Relaxed structures: TiNbO4

Hydrostatic pressure was applied to TiNbO4. The atoms and the lattice relaxed at each pressure.

TiNbO4 (P-4m2), at 1.5 GPa, spin-polarized, relaxed in PBEsol (Quantum ESPRESSO):
{"group": "P-4m2", "cell": {"a": 3.443, "c": 5.048}, "sites": [["Nb", "1c", 0.5, 0.5, 0.5], ["O", "2g", 0, 0.5, 0.3143], ["O", "2g", 0, 0.5, 0.8142], ["Ti", "1a", 0, 0, 0]]}

TiNbO4 (P-4m2), at 3 GPa, spin-polarized, relaxed in PBEsol (Quantum ESPRESSO):
{"group": "P-4m2", "cell": {"a": 3.437, "c": 5.023}, "sites": [["Nb", "1c", 0.5, 0.5, 0.5], ["O", "2g", 0, 0.5, 0.3121], ["O", "2g", 0, 0.5, 0.8125], ["Ti", "1a", 0, 0, 0]]}

TiNbO4 (P-4m2), at 6 GPa, spin-polarized, relaxed in PBEsol (Quantum ESPRESSO):
{"group": "P-4m2", "cell": {"a": 3.425, "c": 4.98}, "sites": [["Nb", "1c", 0.5, 0.5, 0.5], ["O", "2g", 0, 0.5, 0.3081], ["O", "2g", 0, 0.5, 0.8093], ["Ti", "1a", 0, 0, 0]]}
